Computed properties of MgLu3O (Pm-3m)

MgLu3O was derived from MgLa3O (Pm-3m) by replacing La by Lu.

Method
Structure relaxed by r2SCAN in our DFT code. Relaxed separately: the hybrid HSE06 (our DFT code).

Computing times, on virtual CPUs of a shared AMD EPYC server
Method | k-points | One run
r2SCAN (our DFT code) | 7×7×7 | 17 s on 1 CPU
LAK (VASP) | 7×7×7 | not given
HSE06 (our DFT code) | 6×6×6 | 25 s on 4 CPUs
One run is the wall time to compute the 5-atom cell from scratch, at fixed geometry with those k-points, plus any analysis of its bands, orbitals and charges, which differs between methods.

The plasma energy is the unscreened one, from the bands' slopes on the Fermi surface, which was sampled on a fine grid of its own, and not on the k-mesh. It is not the plasmon's energy, which is shifted by transitions between bands. Among metals that have been measured, Drude fits to optical data mostly come within 10% of such values for simple and noble metals. They are up to about 40% lower for transition metals and their compounds, and lower still for strongly correlated ones. The resistivity is only the part that phonons cause in a perfect, ordered crystal, by the Boltzmann equation with harmonic phonons and no thermal expansion. In tests, half of 74 compounds measured 1.1 to 2 times r2SCAN's value, or 1.2 to 2.1 times PBEsol's, in part from their defects. A quarter measured more, carbides often several times as much, and a few about a third less than was computed. Oxides are less sure: in IrO₂, both functionals give only about a quarter of a clean crystal's value. HSE06 tends to make a metal's bands too wide and its moments too large, so a GGA is often nearer to measurement.

Properties
Property | Method and value
Formation energy (eV/atom) | r2SCAN gives −1.231, HSE06 gives −1.137
Volume per atom (Å³) | r2SCAN gives 20.55, HSE06 gives 21.06
Resistivity from phonons at 300 K (mean over directions), in μΩ cm | r2SCAN gives 35.5
Drude plasma energy (mean over directions), in eV | r2SCAN gives 3.42

It has no band gap in r2SCAN, and the states at the Fermi level are mainly Lu d. It has none in HSE06 either.

Stability
At 0 K, r2SCAN finds no imaginary vibration in a supercell of 40 atoms.

Structure
The crystal is cubic (Pm-3m). Its primitive cell in POSCAR format:
MgLu3O
1.0
4.6835 0 0
0 4.6835 0
0 0 4.6835
O Mg Lu
1 1 3
Direct
0.5 0.5 0.5
0 0 0
0 0.5 0.5
0.5 0 0.5
0.5 0.5 0